Relaxed structures: W2Mo2Se7Te

One point defect at a time was put into W2Mo2Se7Te: Mo vacancy (next to 6 Se); Se-on-Mo antisite (next to 6 Se); Te interstitial. The perfect cell has 36 atoms. Its lattice was held, and the atoms relaxed.

W2Mo2Se7Te (P3m1), relaxed in PBE+D3(BJ) (GPAW):
{"group": "P3m1", "cell": {"a": 3.301, "c": 25.736}, "sites": [["Mo", "1a", 0, 0, 0.3769], ["Mo", "1b", "1/3", "2/3", 0.1317], ["Se", "1a", 0, 0, 0.1959], ["Se", "1a", 0, 0, 0.5584], ["Se", "1a", 0, 0, 0.6887], ["Se", "1b", "1/3", "2/3", 0.3121], ["Se", "1b", "1/3", "2/3", 0.4415], ["Se", "1b", "1/3", "2/3", 0.8059], ["Se", "1b", "1/3", "2/3", 0.9362], ["Te", "1a", 0, 0, 0.0578], ["W", "1a", 0, 0, 0.8711], ["W", "1b", "1/3", "2/3", 0.6236]]}

A neutral Mo vacancy (next to 6 Se) in W2Mo2Se7Te (P3m1), 36-atom cell, spin-polarized, relaxed in PBE+D3(BJ) (GPAW):
{"group": "P31m", "cell": {"a": 5.718, "c": 25.736}, "sites": [["Mo", "2b", "1/3", "2/3", 0.3746], ["Mo", "3c", 0, 0.6654, 0.1332], ["Se", "1a", 0, 0, 0.1969], ["Se", "1a", 0, 0, 0.558], ["Se", "1a", 0, 0, 0.6882], ["Se", "2b", "1/3", "2/3", 0.1975], ["Se", "2b", "1/3", "2/3", 0.5578], ["Se", "2b", "1/3", "2/3", 0.6883], ["Se", "3c", 0, 0.6667, 0.8063], ["Se", "3c", 0, 0.6667, 0.9367], ["Se", "3c", 0, 0.6667, 0.4393], ["Se", "3c", 0, 0.6687, 0.3119], ["Te", "1a", 0, 0, 0.0593], ["Te", "2b", "1/3", "2/3", 0.0591], ["W", "1a", 0, 0, 0.8715], ["W", "2b", "1/3", "2/3", 0.8715], ["W", "3c", 0, 0.666, 0.6232]]}

A neutral Se-on-Mo antisite (next to 6 Se) in W2Mo2Se7Te (P3m1), 36-atom cell, relaxed in PBE+D3(BJ) (GPAW):
36
Lattice="0 5.7178 0 -4.9517 -2.8589 0 0 0 25.736" pbc="T T T"
Te -3.323 0.01 1.504
Te -0.022 0.01 1.502
Te -1.673 2.869 1.504
Mo -3.324 -1.896 3.408
Mo -1.673 0.963 3.408
Mo -0.022 3.823 3.408
Se -3.321 0.013 5.056
Se -0.022 0.01 5.06
Se -1.674 2.865 5.056
Se -3.205 -1.743 7.971
Se -1.739 1.001 7.963
Se -0.095 3.643 7.971
Mo -3.294 0.096 9.696
Se -4.409 2.543 9.693
Mo -1.732 2.801 9.696
Se -3.206 -1.743 11.419
Se -1.744 1.004 11.437
Se -0.096 3.643 11.419
Se -3.327 0.016 14.383
Se -0.028 0.013 14.378
Se -1.68 2.87 14.383
W -3.33 -1.893 16.059
W -1.678 0.966 16.059
W -0.028 3.826 16.059
Se -3.329 0.013 17.735
Se -0.028 0.013 17.735
Se -1.678 2.872 17.735
Se -3.324 -1.895 20.753
Se -1.674 0.964 20.753
Se -0.023 3.823 20.753
W -3.324 0.011 22.43
W -0.023 0.011 22.43
W -1.674 2.869 22.43
Se -3.324 -1.895 24.107
Se -1.674 0.964 24.107
Se -0.023 3.822 24.107

A neutral Te interstitial in W2Mo2Se7Te (P3m1), 36-atom cell, relaxed in PBE+D3(BJ) (GPAW):
37
Lattice="0 5.7178 0 -4.9517 -2.8589 0 0 0 25.736" pbc="T T T"
Te -0.043 1.889 0.053
Te -2.929 2.144 1.96
Te -1.265 4.981 1.96
Te -4.558 -0.718 2.635
Mo -2.653 0.383 4.015
Mo -4.581 2.785 4.031
Mo -1.536 3.229 4.031
Se -4.569 -0.724 5.47
Se -1.279 -0.727 5.759
Se -2.927 2.127 5.759
Se -2.93 -1.67 8.217
Se -4.569 1.169 8.217
Se -1.253 1.191 8.217
Mo -4.567 -2.633 9.854
Mo -2.912 0.233 9.853
Mo -1.27 3.091 9.854
Se -2.918 -1.673 11.5
Se -4.566 1.181 11.5
Se -1.263 1.185 11.5
Se -4.549 -2.619 14.155
Se -2.9 0.24 14.156
Se -1.249 3.1 14.155
W -2.899 -1.666 15.814
W -4.55 1.194 15.814
W -1.248 1.194 15.813
Se -4.55 -2.617 17.471
Se -2.897 0.242 17.47
Se -1.247 3.097 17.471
Se -2.874 -1.656 20.121
Se -4.529 1.21 20.121
Se -1.238 1.199 20.163
W -2.929 0.223 21.798
W -4.494 3.1 21.791
W -1.22 3.147 21.791
Se -1.259 1.187 23.381
Se -4.533 1.235 23.49
Se -2.855 4.045 23.49
